Tetragonal Au2AgSn from first principles

Au2AgSn was modelled from Au2PdSn (I-4m2) by replacing Pd by Ag.

How was it computed?
We optimised the atoms and lattice with plane-wave PBEsol in our DFT code, keeping the symmetry. For comparison we relaxed it with the machine-learned potential MACE-MPA-0.

Computing times, on virtual CPUs of a shared AMD EPYC server
Method | k-points | One run
PBEsol (our DFT code) | 12×12×12 | 54 s on 1 CPU
r2SCAN (our DFT code) | 12×12×12 | 86 s on 1 CPU
TM (VASP) | 12×12×12 | not given
HSE06 (our DFT code) | 10×10×10 | 49 s on 8 CPUs
MACE-MPA-0 | n/a | under 1 s on 1 CPU
One run is the wall time to compute the 4-atom cell from scratch, at fixed geometry with those k-points, plus any analysis of its bands, orbitals and charges, which differs between methods.

The plasma energy is the unscreened one, from the bands' slopes on the Fermi surface, which was sampled on a fine grid of its own, and not on the k-mesh. It is not the plasmon's energy, which is shifted by transitions between bands. Among metals that have been measured, Drude fits to optical data mostly come within 10% of such values for simple and noble metals. They are up to about 40% lower for transition metals and their compounds, and lower still for strongly correlated ones. The mean over directions is a root mean square. Spin-orbit coupling can matter with Au: in tests on metals with 5d elements, it lowered the plasma energy by 5% typically and 17% at most. The resistivity is only the part that phonons cause in a perfect, ordered crystal, by the Boltzmann equation with harmonic phonons and no thermal expansion. In tests, half of 74 compounds measured 1.1 to 2 times r2SCAN's value, or 1.2 to 2.1 times PBEsol's, in part from their defects. A quarter measured more, carbides often several times as much, and a few about a third less than was computed. Spin-orbit coupling is left out, and can matter with Au: in tests with Ta, W, Re, Ir and Pt, leaving it out put the resistivity 4 to 36% low. The mean over directions is the inverse of the mean conductivity, and is near a polycrystal's value.

What does the calculation predict?
Property | Method and value
Formation energy (eV/atom) | PBEsol gives −0.085, MACE-MPA-0 gives −0.072
Volume per atom (Å³) | PBEsol gives 18.35, MACE-MPA-0 gives 19.56
Resistivity from phonons at 300 K (mean over directions), in μΩ cm | PBEsol gives 12.0
Drude plasma energy (mean over directions), in eV | PBEsol gives 6.32

It has no band gap in PBEsol. It has none in HSE06 either. r2SCAN in our DFT code disagrees on the resistivity from phonons at 300 K (mean over directions), giving 15.5 μΩ cm.

What is known of its stability?
At 0 K, PBEsol finds no imaginary vibration in a supercell of 500 atoms.

Where are the atoms?
Tetragonal, I-4m2 (No. 119), with a = 4.179 Å, c = 8.407 Å
Ag 2b (0, 0, 1/2)
Sn 2c (0, 1/2, 1/4)
Au 2a (0, 0, 0), 2d (1/2, 0, 1/4)